Relaxed structures: Mg9Si5

In Mg9Si5, one Mg atom in 18 (4-fold site) was replaced by Ca, Cd or In. All runs used one cell of 28 atoms, in which the atoms and the lattice relaxed.

Mg9Si5 (P63/m), relaxed in r2SCAN:
{"group": "P6_3/m", "cell": {"a": 7.142, "c": 12.286}, "sites": [["Mg", "6h", 0.0718, 0.7263, 0.75], ["Mg", "12i", 0.0841, 0.6787, 0.0832], ["Si", "2c", "1/3", "2/3", 0.25], ["Si", "4e", 0, 0, 0.1007], ["Si", "4f", "1/3", "2/3", 0.5871]]}

Mg9Si5 (P63/m), relaxed in PBEsol:
{"group": "P6_3/m", "cell": {"a": 7.133, "c": 12.214}, "sites": [["Mg", "6h", 0.0726, 0.7264, 0.75], ["Mg", "12i", 0.0843, 0.6794, 0.0828], ["Si", "2c", "1/3", "2/3", 0.25], ["Si", "4e", 0, 0, 0.1012], ["Si", "4f", "1/3", "2/3", 0.5881]]}

Mg9Si5 (P63/m), relaxed in HSE06:
{"group": "P6_3/m", "cell": {"a": 7.144, "c": 12.273}, "sites": [["Mg", "6h", 0.0719, 0.7261, 0.75], ["Mg", "12i", 0.0841, 0.679, 0.0831], ["Si", "2c", "1/3", "2/3", 0.25], ["Si", "4e", 0, 0, 0.101], ["Si", "4f", "1/3", "2/3", 0.5872]]}

Mg9Si5 (P63/m), relaxed in HSEsol:
{"group": "P6_3/m", "cell": {"a": 7.113, "c": 12.215}, "sites": [["Mg", "6h", 0.0721, 0.7263, 0.75], ["Mg", "12i", 0.0843, 0.6791, 0.083], ["Si", "2c", "1/3", "2/3", 0.25], ["Si", "4e", 0, 0, 0.101], ["Si", "4f", "1/3", "2/3", 0.5873]]}

Ca substituting for Mg (4-fold site) in Mg9Si5 (P63/m), 1 in 18, relaxed in r2SCAN:
28
Lattice="7.1992 -0.0242 0.0002 -3.6206 6.2259 0 0.0002 0.0002 12.49" pbc="T T T"
Si 3.526 2.005 0.892
Mg 0.798 2.326 0.892
Ca -1.917 4.468 0.892
Mg 1.135 5.728 0.892
Si 7.109 0.025 2.183
Mg 5.439 1.907 2.996
Mg 2.766 3.749 2.998
Si 0.036 4.129 3.043
Mg 2.492 0.525 3.057
Si 3.602 2.049 5.073
Mg 0.816 2.447 5.084
Mg -1.881 4.279 5.059
Mg 1.078 5.688 5.063
Si -3.594 6.214 5.872
Mg 2.454 0.458 7.137
Mg 5.579 1.823 7.137
Mg 2.804 3.858 7.137
Si -0.002 4.136 7.137
Si -3.594 6.214 8.404
Si 3.602 2.049 9.201
Mg 0.816 2.447 9.191
Mg -1.881 4.279 9.215
Mg 1.078 5.688 9.212
Mg 2.492 0.525 11.218
Si 0.036 4.128 11.231
Mg 5.439 1.908 11.278
Mg 2.766 3.749 11.276
Si 7.11 0.025 12.089

Ca substituting for Mg (4-fold site) in Mg9Si5 (P63/m), 1 in 18, relaxed in PBEsol:
28
Lattice="7.1814 -0.0272 0.0003 -3.6143 6.2174 -0.0001 0.0004 0.0001 12.3905" pbc="T T T"
Si 3.515 2.009 0.885
Mg 0.783 2.344 0.885
Ca -1.923 4.464 0.885
Mg 1.115 5.712 0.885
Si 7.091 0.023 2.181
Mg 2.477 0.523 3.039
Mg 5.421 1.904 2.969
Mg 2.766 3.746 2.985
Si 0.032 4.123 3.005
Si 3.595 2.042 5.038
Mg 0.807 2.436 5.031
Mg -1.873 4.273 5.015
Mg 1.083 5.677 5.009
Si -3.582 6.2 5.809
Mg 2.462 0.46 7.08
Mg 5.559 1.818 7.081
Mg 2.798 3.836 7.081
Si 0.002 4.127 7.081
Si -3.582 6.2 8.351
Si 3.595 2.042 9.123
Mg 0.807 2.436 9.13
Mg -1.874 4.274 9.147
Mg 1.083 5.677 9.153
Mg 2.478 0.523 11.123
Mg 5.421 1.905 11.192
Mg 2.767 3.746 11.175
Si 0.032 4.123 11.155
Si 7.091 0.023 11.978

Ca substituting for Mg (4-fold site) in Mg9Si5 (P63/m), 1 in 18, relaxed in HSE06:
28
Lattice="7.2015 -0.0251 0.0001 -3.6225 6.2292 0 0 0 12.4688" pbc="T T T"
Si 3.527 2.006 0.891
Mg 0.797 2.335 0.891
Ca -1.92 4.47 0.891
Mg 1.132 5.728 0.891
Si 7.113 0.025 2.188
Mg 5.443 1.905 2.992
Mg 2.767 3.756 2.996
Si 0.034 4.131 3.039
Mg 2.489 0.524 3.053
Si 3.603 2.049 5.064
Mg 0.813 2.443 5.073
Mg -1.884 4.283 5.054
Mg 1.083 5.691 5.052
Si -3.595 6.216 5.855
Mg 2.459 0.459 7.125
Mg 5.578 1.823 7.125
Mg 2.802 3.855 7.125
Si -0.002 4.138 7.125
Si -3.595 6.216 8.396
Si 3.603 2.049 9.186
Mg 0.813 2.443 9.177
Mg -1.884 4.283 9.196
Mg 1.083 5.691 9.199
Mg 2.49 0.524 11.197
Si 0.034 4.131 11.212
Mg 5.442 1.905 11.258
Mg 2.767 3.756 11.254
Si 7.113 0.025 12.061

Ca substituting for Mg (4-fold site) in Mg9Si5 (P63/m), 1 in 18, relaxed in HSEsol:
28
Lattice="7.1685 -0.0257 0.0001 -3.6066 6.2018 0 0.0001 0.0001 12.3977" pbc="T T T"
Si 3.512 2 0.886
Mg 0.789 2.328 0.886
Ca -1.913 4.454 0.885
Mg 1.125 5.7 0.885
Si 7.081 0.023 2.177
Mg 2.477 0.521 3.036
Mg 5.416 1.897 2.973
Mg 2.757 3.738 2.981
Si 0.032 4.113 3.016
Si 3.586 2.039 5.036
Mg 0.808 2.433 5.041
Mg -1.874 4.264 5.022
Mg 1.078 5.665 5.019
Si -3.578 6.188 5.818
Mg 2.448 0.458 7.084
Mg 5.552 1.813 7.085
Mg 2.79 3.836 7.085
Si -0.002 4.119 7.085
Si -3.579 6.188 8.352
Si 3.586 2.039 9.133
Mg 0.808 2.433 9.129
Mg -1.874 4.264 9.147
Mg 1.078 5.665 9.15
Mg 2.477 0.521 11.133
Mg 5.416 1.897 11.196
Mg 2.757 3.738 11.188
Si 0.033 4.112 11.153
Si 7.081 0.023 11.99

Cd substituting for Mg (4-fold site) in Mg9Si5 (P63/m), 1 in 18, relaxed in r2SCAN:
28
Lattice="7.131 -0.0028 0.0196 -3.5679 6.1899 -0.036 0.0334 -0.0518 12.3053" pbc="T T T"
Mg 0.833 2.5 1.028
Mg 0.947 5.632 1.019
Si 3.567 6.151 1.049
Si 3.532 1.999 1.101
Cd -1.821 4.129 1.108
Mg 2.245 0.419 3.091
Mg 5.666 1.649 3.094
Mg 2.86 4.003 3.051
Si 0.043 4.094 3.117
Si -3.537 6.156 4.76
Si 3.599 2.042 5.106
Mg -1.807 4.188 5.143
Mg 1.019 5.656 5.145
Mg 0.865 2.454 5.159
Mg 2.63 0.51 7.209
Mg 5.399 1.974 7.211
Mg 2.747 3.648 7.19
Si 0.028 4.109 7.23
Si 0.029 -0.018 7.275
Mg 0.742 2.143 9.227
Mg -2.06 4.473 9.186
Mg 1.366 5.726 9.192
Si 3.579 2.053 9.261
Si 7.128 -0.007 10.931
Si 0.015 4.095 11.222
Mg 2.582 0.458 11.303
Mg 5.399 1.963 11.3
Mg 2.755 3.692 11.335

Cd substituting for Mg (4-fold site) in Mg9Si5 (P63/m), 1 in 18, relaxed in PBEsol:
28
Lattice="7.1165 -0.0044 0.0177 -3.562 6.1826 -0.0343 0.0302 -0.0505 12.2302" pbc="T T T"
Mg 0.829 2.49 1.018
Mg 0.955 5.629 1.012
Si 3.574 6.131 1.039
Si 3.532 2.001 1.11
Cd -1.809 4.124 1.095
Mg 2.86 3.997 3.031
Mg 2.235 0.417 3.066
Mg 5.646 1.649 3.071
Si 0.038 4.09 3.095
Si -3.536 6.15 4.723
Si 3.587 2.041 5.061
Mg 0.856 2.45 5.13
Mg -1.808 4.188 5.118
Mg 1.014 5.65 5.118
Mg 2.741 3.648 7.144
Si 0.024 -0.016 7.239
Mg 2.615 0.512 7.16
Mg 5.385 1.968 7.164
Si 0.024 4.106 7.198
Mg -2.052 4.467 9.131
Mg 1.35 5.713 9.139
Mg 0.735 2.147 9.169
Si 3.565 2.05 9.208
Si 7.109 -0.007 10.842
Si 0.009 4.09 11.148
Mg 2.567 0.459 11.246
Mg 5.385 1.955 11.238
Mg 2.756 3.69 11.277

Cd substituting for Mg (4-fold site) in Mg9Si5 (P63/m), 1 in 18, relaxed in HSE06:
28
Lattice="7.1372 -0.0028 0.0193 -3.571 6.1943 -0.0326 0.033 -0.0454 12.2918" pbc="T T T"
Mg 0.835 2.501 1.026
Mg 0.952 5.642 1.017
Si 3.534 2.005 1.1
Cd -1.825 4.143 1.099
Si 3.567 6.163 1.069
Mg 2.247 0.424 3.089
Mg 5.673 1.655 3.093
Mg 2.86 4.012 3.054
Si 0.044 4.101 3.112
Si -3.539 6.164 4.768
Si 3.603 2.048 5.099
Mg -1.806 4.194 5.134
Mg 1.019 5.664 5.14
Mg 0.866 2.461 5.152
Mg 2.627 0.512 7.197
Mg 5.407 1.977 7.201
Mg 2.751 3.659 7.182
Si 0.028 4.115 7.223
Si 0.029 -0.014 7.285
Mg 0.742 2.143 9.217
Si 3.582 2.056 9.246
Mg -2.061 4.477 9.181
Mg 1.365 5.735 9.187
Si 7.133 -0.008 10.927
Si 0.015 4.101 11.209
Mg 2.583 0.463 11.29
Mg 5.404 1.964 11.285
Mg 2.756 3.691 11.315

Cd substituting for Mg (4-fold site) in Mg9Si5 (P63/m), 1 in 18, relaxed in HSEsol:
28
Lattice="7.0999 -0.0035 0.0186 -3.553 6.1667 -0.0341 0.0317 -0.0491 12.2285" pbc="T T T"
Mg 0.829 2.487 1.018
Mg 0.949 5.615 1.01
Si 3.522 1.997 1.098
Cd -1.807 4.116 1.093
Si 3.559 6.123 1.057
Mg 2.85 3.993 3.032
Mg 2.23 0.418 3.068
Mg 5.641 1.644 3.074
Si 0.039 4.081 3.092
Si -3.525 6.135 4.74
Si 3.581 2.037 5.068
Mg 0.858 2.449 5.124
Mg -1.8 4.175 5.109
Mg 1.01 5.636 5.112
Mg 2.735 3.639 7.142
Si 0.026 -0.016 7.247
Mg 2.612 0.51 7.158
Mg 5.375 1.965 7.162
Si 0.026 4.095 7.187
Mg -2.051 4.458 9.132
Mg 1.355 5.705 9.138
Si 3.56 2.045 9.2
Mg 0.735 2.134 9.17
Si 7.095 -0.009 10.866
Mg 2.567 0.459 11.238
Mg 5.373 1.953 11.228
Si 0.011 4.08 11.153
Mg 2.745 3.674 11.264

In substituting for Mg (4-fold site) in Mg9Si5 (P63/m), 1 in 18, relaxed in r2SCAN:
28
Lattice="7.1557 0.0046 0.0021 -3.5738 6.1864 -0.0222 0.0035 -0.0417 12.3415" pbc="T T T"
Mg 0.885 2.503 1.033
Mg 0.999 5.647 1.01
Si 3.572 2.008 1.095
In -1.812 4.136 1.093
Si -3.545 6.171 1.097
Mg 2.26 0.466 3.142
Mg 5.68 1.629 3.128
Mg 2.858 3.995 3.101
Si 0.03 4.1 3.113
Si 3.596 6.147 4.825
Si 3.584 2.046 5.112
Mg -1.825 4.174 5.15
Mg 0.841 2.45 5.185
Mg 1.009 5.663 5.184
Mg 2.599 0.504 7.216
Mg 5.393 1.989 7.224
Mg 2.722 3.659 7.207
Si -0.004 4.107 7.247
Si 7.147 -0.01 7.333
Mg 0.709 2.143 9.235
Mg -2.102 4.495 9.213
Mg 1.371 5.724 9.202
Si 3.562 2.055 9.262
Si 7.131 0.012 10.995
Si -0.004 4.118 11.239
Mg 2.585 0.488 11.289
Mg 5.391 1.984 11.266
Mg 2.722 3.692 11.305

In substituting for Mg (4-fold site) in Mg9Si5 (P63/m), 1 in 18, relaxed in PBEsol:
28
Lattice="7.1403 0.0024 0.0027 -3.5681 6.1854 -0.0182 0.0045 -0.0334 12.2692" pbc="T T T"
Mg 0.873 2.505 1.027
Mg 0.995 5.646 1.009
Si 3.564 2.009 1.103
In -1.807 4.15 1.077
Si -3.542 6.178 1.087
Mg 2.252 0.468 3.116
Mg 5.652 1.644 3.105
Mg 2.857 3.997 3.079
Si 0.027 4.105 3.099
Si 3.583 6.151 4.782
Si 3.575 2.052 5.073
Mg -1.822 4.186 5.133
Mg 0.833 2.453 5.161
Mg 1.006 5.663 5.16
Mg 2.594 0.511 7.172
Mg 5.38 1.986 7.178
Mg 2.724 3.662 7.162
Si -0.002 4.109 7.224
Si 7.134 -0.009 7.287
Mg 0.708 2.142 9.182
Si 3.555 2.058 9.214
Mg -2.084 4.49 9.166
Mg 1.357 5.725 9.155
Si 7.117 0.006 10.908
Mg 2.574 0.495 11.24
Mg 5.383 1.972 11.221
Si -0.004 4.118 11.173
Mg 2.732 3.69 11.259

In substituting for Mg (4-fold site) in Mg9Si5 (P63/m), 1 in 18, relaxed in HSE06:
28
Lattice="7.1582 0.0028 0.0014 -3.5767 6.1957 -0.018 0.0022 -0.0342 12.3277" pbc="T T T"
Mg 0.886 2.505 1.034
Mg 1.005 5.662 1.011
Si 3.579 2.017 1.095
In -1.816 4.154 1.084
Si -3.546 6.186 1.106
Mg 2.26 0.47 3.14
Mg 5.677 1.639 3.128
Mg 2.857 4.007 3.102
Si 0.025 4.11 3.107
Si 3.591 6.159 4.824
Si 3.581 2.053 5.106
Mg -1.829 4.187 5.147
Mg 0.837 2.456 5.181
Mg 1.004 5.677 5.181
Mg 2.594 0.505 7.206
Mg 5.395 1.991 7.214
Mg 2.723 3.671 7.198
Si -0.005 4.116 7.244
Si 7.147 -0.008 7.332
Mg 0.708 2.141 9.224
Mg -2.101 4.502 9.208
Mg 1.365 5.739 9.195
Si 3.561 2.06 9.25
Si 7.134 0.008 10.981
Si -0.008 4.126 11.235
Mg 2.584 0.492 11.278
Mg 5.396 1.98 11.253
Mg 2.726 3.696 11.292

In substituting for Mg (4-fold site) in Mg9Si5 (P63/m), 1 in 18, relaxed in HSEsol:
28
Lattice="7.1223 0.0018 0.0018 -3.5595 6.1685 -0.0189 0.0031 -0.0355 12.2618" pbc="T T T"
Mg 0.88 2.492 1.026
Mg 1.002 5.636 1.004
Si 3.566 2.009 1.092
In -1.8 4.131 1.079
Si -3.52 6.151 1.098
Mg 2.245 0.466 3.118
Mg 5.647 1.63 3.111
Mg 2.847 3.99 3.079
Si 0.023 4.091 3.088
Si 3.572 6.131 4.796
Si 3.562 2.044 5.076
Mg -1.821 4.169 5.121
Mg 0.831 2.445 5.153
Mg 0.998 5.65 5.153
Mg 2.581 0.505 7.166
Mg 5.366 1.981 7.175
Mg 2.709 3.653 7.158
Si -0.006 4.098 7.207
Si 7.11 -0.009 7.293
Mg 1.356 5.711 9.146
Mg 0.703 2.132 9.176
Si 3.542 2.05 9.203
Mg -2.091 4.483 9.158
Si 7.097 0.007 10.92
Mg 2.57 0.489 11.225
Mg 5.367 1.97 11.195
Mg 2.716 3.68 11.239
Si -0.009 4.106 11.178
